Computed properties of Au5As (R32)

Au5As was built from Au5Sb (R32; itself made from Au5Sn by substitution) by replacing Sb by As.

How was it computed?
We optimised the atoms and lattice with plane-wave PBEsol in GPAW, keeping the symmetry. For comparison we relaxed it with the machine-learned potential SevenNet-l3i5.

Computing times, on virtual CPUs of a shared server
Method | k-points | One run
PBEsol (GPAW) | 9×9×9 | 2.6 min on 2 CPUs
r2SCAN (VASP) | 9×9×9 | not given
SevenNet-l3i5 | n/a | under 1 s on 1 CPU
One run is the wall time to compute the 6-atom cell from scratch, at fixed geometry with those k-points, plus any analysis of its bands, orbitals and charges, which differs between methods.

The density of states is a broadened average over interpolated bands, and can be 20% or more from the value at the Fermi level itself.

Where are the atoms?
The crystal is trigonal (R32). Its primitive cell in extended XYZ format, in Å:
6
Lattice="2.5358 1.4641 4.7103 -2.5358 1.4641 4.7103 0 -2.9281 4.7103" pbc="T T T"
As 0 0 0
Au 0 0 9.429
Au 0.844 -1.462 7.065
Au 0.844 1.462 7.065
Au -1.688 0 7.065
Au 0 0 4.702

What is known of its stability?
At 0 K, SevenNet-l3i5 finds it unstable, with imaginary vibration at the zone centre (down to 56i cm⁻¹). In PBEsol it is unstable against its elements.

What does the calculation predict?
Formation energy (eV/atom): PBEsol gives 0.089, SevenNet-l3i5 gives 0.125
Volume per atom (Å³): PBEsol gives 17.49, SevenNet-l3i5 gives 18.47
Density of states at E_F (states/eV per atom): PBEsol gives 0.31

It has no band gap in PBEsol.